Relaxed structures: Sr2Mg5In3

One point defect at a time was put into Sr2Mg5In3: Mg vacancy (site 4 of 4); In-on-Mg antisite (site 4 of 4); In-on-Sr antisite. The perfect cell has 30 atoms. Its lattice was held, and the atoms relaxed.

Sr2Mg5In3 (P-4m2), relaxed in r2SCAN:
{"group": "P-4m2", "cell": {"a": 4.678, "c": 13.119}, "sites": [["In", "1d", 0, 0, 0.5], ["In", "2g", 0, 0.5, 0.3623], ["Mg", "1a", 0, 0, 0], ["Mg", "1b", 0.5, 0.5, 0], ["Mg", "1c", 0.5, 0.5, 0.5], ["Mg", "2g", 0, 0.5, 0.1469], ["Sr", "2g", 0, 0.5, 0.7356]]}

Sr2Mg5In3 (P-4m2), relaxed in PBEsol:
{"group": "P-4m2", "cell": {"a": 4.63, "c": 13.073}, "sites": [["In", "1d", 0, 0, 0.5], ["In", "2g", 0, 0.5, 0.3619], ["Mg", "1a", 0, 0, 0], ["Mg", "1b", 0.5, 0.5, 0], ["Mg", "1c", 0.5, 0.5, 0.5], ["Mg", "2g", 0, 0.5, 0.1474], ["Sr", "2g", 0, 0.5, 0.7332]]}

A neutral Mg vacancy (site 4 of 4) in Sr2Mg5In3 (P-4m2), 30-atom cell, relaxed in r2SCAN:
29
Lattice="4.6783 4.6783 0 -4.6783 9.3566 0 0 0 13.1185" pbc="T T T"
Mg 0 9.357 0.005
Mg -2.312 4.679 1.904
Mg 2.339 4.678 1.892
Mg -2.366 9.356 1.904
Sr 0 2.339 3.47
Sr -0.008 7.041 3.499
Sr 0.008 11.672 3.499
In -2.315 4.668 4.756
In 2.339 4.678 4.751
In -2.363 9.366 4.756
In 0 9.357 6.545
In -0.009 0.04 6.6
Mg 2.286 2.345 6.597
In 0.009 4.639 6.6
Mg -2.339 7.017 6.559
Mg 2.392 7.012 6.597
In 0.016 7.02 8.355
In -0.016 11.694 8.355
In 0 2.339 8.567
Sr -2.317 4.67 9.667
Sr 2.339 4.678 9.695
Sr -2.361 9.365 9.667
Mg -0.03 7.051 11.185
Mg 0.03 11.662 11.185
Mg -0.012 0.032 13.025
Mg 2.299 2.34 13.037
Mg 0.012 4.646 13.025
Mg 2.38 7.016 13.037
Mg -2.339 7.017 13.107

A neutral Mg vacancy (site 4 of 4) in Sr2Mg5In3 (P-4m2), 30-atom cell, relaxed in PBEsol:
29
Lattice="4.6305 4.6305 0 -4.6305 9.2609 0 0 0 13.0727" pbc="T T T"
Mg -2.315 6.946 0.018
Mg 0 9.261 0.038
Mg -2.257 4.602 1.902
Mg 2.315 4.63 1.873
Mg -2.373 9.289 1.902
Sr 0 2.315 3.505
Sr -0.014 6.978 3.517
Sr 0.014 11.544 3.517
In -2.282 4.615 4.74
In 2.315 4.63 4.729
In -2.348 9.276 4.74
Mg -2.315 6.946 6.536
In 0 9.261 6.518
In -0.013 0.052 6.596
Mg 2.248 2.325 6.591
In 0.013 4.579 6.596
Mg 2.382 6.936 6.591
In 0.018 6.949 8.328
In -0.018 11.572 8.328
In 0 2.315 8.612
Sr -2.298 4.629 9.602
Sr -2.332 9.263 9.602
Sr 2.315 4.63 9.654
Mg -0.047 6.997 11.138
Mg 0.047 11.524 11.138
Mg -0.013 0.056 12.923
Mg 2.256 2.318 12.936
Mg 0.013 4.575 12.923
Mg 2.374 6.943 12.936

A neutral In-on-Mg antisite (site 4 of 4) in Sr2Mg5In3 (P-4m2), 30-atom cell, relaxed in r2SCAN:
30
Lattice="4.6783 4.6783 0 -4.6783 9.3566 0 0 0 13.1185" pbc="T T T"
Mg -2.339 7.017 0.073
Mg 0 9.357 0.078
Mg -2.291 4.629 1.924
Mg 2.339 4.678 1.897
Mg -2.387 9.406 1.924
Sr 0 2.339 3.491
Sr -0.011 7.031 3.457
Sr 0.011 11.682 3.457
In 2.339 4.678 4.742
In -2.334 4.677 4.754
In -2.344 9.357 4.754
In 0.001 4.695 6.568
Mg -2.339 7.017 6.571
Mg 2.325 7.013 6.566
In 0 9.357 6.56
Mg -2.325 11.7 6.566
In -0.001 14.018 6.568
In 0 2.339 8.348
In 0.007 7.027 8.382
In -0.007 11.686 8.382
Sr -2.295 4.639 9.655
Sr 2.339 4.678 9.724
Sr -2.383 9.396 9.655
In 0 2.339 11.219
Mg -0.097 7.112 11.196
Mg 0.097 11.601 11.196
Mg 2.335 2.339 13.048
Mg -0.002 4.678 13.047
Mg 2.344 7.018 13.048
Mg -4.676 9.356 13.047

A neutral In-on-Mg antisite (site 4 of 4) in Sr2Mg5In3 (P-4m2), 30-atom cell, relaxed in PBEsol:
30
Lattice="4.6305 4.6305 0 -4.6305 9.2609 0 0 0 13.0727" pbc="T T T"
Mg -2.315 6.946 0.09
Mg 0 9.261 0.095
Mg -2.255 4.569 1.925
Mg 2.315 4.63 1.893
Mg -2.376 9.322 1.925
Sr 0 2.315 3.508
Sr -0.013 6.962 3.474
Sr 0.013 11.56 3.474
In -2.31 4.63 4.732
In 2.315 4.63 4.716
In -2.321 9.262 4.732
In 0.003 4.646 6.544
Mg -2.315 6.946 6.547
Mg 2.303 6.94 6.541
In 0 9.261 6.537
Mg -2.303 11.582 6.541
In -0.003 13.876 6.544
In 0 2.315 8.325
In 0.006 6.956 8.359
In -0.006 11.566 8.359
Sr -2.27 4.591 9.592
Sr -2.36 9.3 9.592
Sr 2.315 4.63 9.671
In 0 2.315 11.167
Mg -0.104 7.048 11.152
Mg 0.104 11.474 11.152
Mg 2.315 2.317 12.995
Mg 0.001 4.634 12.994
Mg 2.316 6.944 12.995
Mg -0.001 13.888 12.994

A neutral In-on-Sr antisite in Sr2Mg5In3 (P-4m2), 30-atom cell, relaxed in r2SCAN:
30
Lattice="4.6783 4.6783 0 -4.6783 9.3566 0 0 0 13.1185" pbc="T T T"
Mg -2.339 7.017 0.26
Mg 0 9.357 0.258
In 0 2.339 1.699
Mg 2.339 4.678 1.952
Mg -2.151 4.472 2.057
Mg -2.528 9.563 2.057
Sr -0.059 7.061 3.576
Sr 0.059 11.652 3.576
In 2.339 4.678 4.765
In -2.294 4.635 4.863
In -2.385 9.4 4.863
Mg 2.314 2.373 6.627
In 0.036 4.684 6.646
In 4.643 4.673 6.646
Mg -2.339 7.017 6.633
Mg 2.364 6.984 6.627
In 0 9.357 6.623
In 0.008 7.028 8.428
In -0.008 11.686 8.428
In 0 2.339 8.46
Sr -2.307 4.65 9.641
Sr -2.371 9.385 9.641
Sr 2.339 4.678 9.733
Mg -0.163 7.182 11.229
Mg 0.163 11.531 11.229
Mg 0 2.339 11.301
Mg -0.026 4.818 13.019
Mg 2.201 7.034 13.019
Mg -2.201 11.679 13.019
Mg 0.026 13.896 13.019

A neutral In-on-Sr antisite in Sr2Mg5In3 (P-4m2), 30-atom cell, relaxed in PBEsol:
30
Lattice="4.6305 4.6305 0 -4.6305 9.2609 0 0 0 13.0727" pbc="T T T"
Mg -2.315 6.946 0.277
Mg 0 9.261 0.282
In 0 2.315 1.838
Mg 2.315 4.63 1.935
Mg -2.135 4.438 2.05
Mg -2.496 9.453 2.05
Sr -0.054 6.988 3.578
Sr 0.054 11.533 3.578
In 2.315 4.63 4.73
In -2.261 4.582 4.836
In -2.37 9.309 4.836
Mg 2.3 2.352 6.604
In 0.039 4.644 6.622
In 4.591 4.617 6.622
Mg -2.315 6.946 6.607
Mg 2.33 6.909 6.604
In 0 9.261 6.594
In 0 2.315 8.416
In 0.006 6.961 8.41
In -0.006 11.561 8.41
Sr -2.277 4.601 9.575
Sr -2.353 9.29 9.575
Sr 2.315 4.63 9.668
Mg 0 2.315 11.227
Mg -0.177 7.132 11.195
Mg 0.177 11.39 11.195
Mg -0.02 4.749 12.961
Mg 2.2 6.96 12.963
Mg -2.2 11.562 12.963
Mg 0.02 13.772 12.961
